Trigonal RuCoNi2Al6 from first principles

This crystal was modelled from RuCoCu2Al6 (P3m1; itself made from CoCu3Al6 by substitution) by replacing Cu by Ni.

Method
We optimised the atoms and lattice with plane-wave r2SCAN, keeping the symmetry. For comparison we relaxed it with the hybrid HSE12 and PBEsol.

Computing times, on virtual CPUs of a shared AMD EPYC server
Method | k-points | One run
r2SCAN | 10×10×4 | 2.1 min on 1 CPU
PBEsol | 10×10×4 | 33 s on 1 CPU
r2SCAN (second run) | 10×10×4 | 40 s on 1 CPU
HSE12 | 10×10×4 | 55 s on 8 CPUs
One run is the wall time to compute the 10-atom cell from scratch, at fixed geometry with those k-points, plus any analysis of its bands, orbitals and charges, which differs between methods.

The properties listed below are for a state with no moment on Co or Ni. HSE12 tends to make a metal's bands too wide and its moments too large, so a GGA is often nearer to measurement. HSE12 is a refit of the screened hybrid HSE06, with more exact exchange. The density of states is a broadened average over interpolated bands, and can be 20% or more from the value at the Fermi level itself.

Structure
data_RuCoNi2Al6
_symmetry_space_group_name_H-M 'P3m1'
_symmetry_Int_Tables_number 156
_cell_length_a 4.034
_cell_length_b 4.034
_cell_length_c 9.917
_cell_angle_alpha 90
_cell_angle_beta 90
_cell_angle_gamma 120
loop_
_atom_site_label
_atom_site_fract_x
_atom_site_fract_y
_atom_site_fract_z
Al1 0 0 0.184
Al2 0 0 0.6695
Al3 0.3333 0.6667 0.3257
Al4 0.3333 0.6667 0.8192
Al5 0.6667 0.3333 0.0113
Al6 0.6667 0.3333 0.4898
Co1 0 0 0.4284
Ni1 0.3333 0.6667 0.0795
Ni2 0.3333 0.6667 0.5683
Ru1 0 0 0.9243

Properties
Formation energy (eV/atom): r2SCAN gives −0.525, PBEsol gives −0.518
Volume per atom (Å³): r2SCAN gives 13.98, HSE12 gives 13.79, PBEsol gives 13.93
Bulk modulus (GPa): r2SCAN gives 148, PBEsol gives 146
Density of states at E_F (states/eV per atom): r2SCAN gives 0.56, HSE12 gives 0.32, PBEsol gives 0.59
Shear modulus (GPa): r2SCAN gives 78, PBEsol gives 74

It has no band gap in r2SCAN. It has none in HSE12 either. The machine-learned potential SevenNet-0 disagrees on the shear modulus, giving 43 GPa.

Stability
At 0 K, PBEsol finds no imaginary vibration at the zone centre.